Relaxed structures: RuAl

In RuAl, one Al atom in 16 was replaced by Si or Cd. All runs used one cell of 32 atoms, in which the atoms and the lattice relaxed.

Cd substituting for Al in RuAl (Pm-3m), 1 in 16, relaxed in r2SCAN (VASP):
{"group": "Fm-3m", "cell": {"a": 11.992}, "sites": [["Al", "4b", 0, 0, 0.5], ["Al", "8c", 0.25, 0.25, 0.25], ["Al", "24d", 0, 0.25, 0.25], ["Al", "24e", 0, 0, 0.2515], ["Cd", "4a", 0, 0, 0], ["Ru", "32f", 0.125, 0.125, 0.375], ["Ru", "32f", 0.1276, 0.1276, 0.1276]]}
